Computed properties of La2Ag4TlCd (P4/mmm)

La2Ag4TlCd was built from LaAg2In (Fm-3m) by replacing 50% of the In by Mg in an ordered pattern, then replacing In by Cd, then replacing Mg by Tl.

Structure relaxed by PBE in our DFT code. Relaxed separately: the machine-learned potential MACE-MPA-0, r2SCAN (our DFT code) and PBEsol (VASP).

Computing times, on virtual CPUs of a shared Intel Xeon (Granite Rapids) server
Method | k-points | One run
PBE (our DFT code) | 7×7×5 | 19 s on 1 CPU
PBEsol (VASP) | 7×7×5 | not given
r2SCAN (our DFT code) | 7×7×5 | 65 s on 1 CPU
MACE-MPA-0 | n/a | under 1 s on 1 CPU
One run is the wall time to compute the 8-atom cell from scratch, at fixed geometry with those k-points, plus any analysis of its bands, orbitals and charges, which differs between methods.

A machine-learned potential finds that this structure, once disturbed, distorts and gains at least 16 meV per atom. The density of states is a broadened average over interpolated bands, and can be 20% or more from the value at the Fermi level itself.

The crystal is tetragonal, P4/mmm (No. 123), with a = 5.139 Å, c = 7.316 Å. Its sites are Ag 4i (0, 1/2, 0.258); Tl 1a (0, 0, 0); Cd 1d (1/2, 1/2, 1/2); La 1b (0, 0, 1/2), 1c (1/2, 1/2, 0).

Property | PBE | MACE-MPA-0 | r2SCAN | PBEsol
Formation energy (eV/atom) | −0.275 | −0.291 | −0.281 | −0.268
Volume per atom (Å³) | 24.15 | 24.56 | 23.57 | 22.60
Bulk modulus (GPa) | 59 | 53 | n/a | n/a
Density of states at E_F (states/eV per atom) | 0.72 | n/a | 0.66 | 0.68
Shear modulus (GPa) | 11 | 13 | n/a | n/a
Debye temperature from elasticity (K) | 130 | 143 | n/a | n/a
Highest phonon at Γ (cm⁻¹) | 130 | 117 | 135 | n/a

It has no band gap in PBE.

At 0 K, PBE finds it unstable, with imaginary vibration at the zone centre (down to 31i cm⁻¹).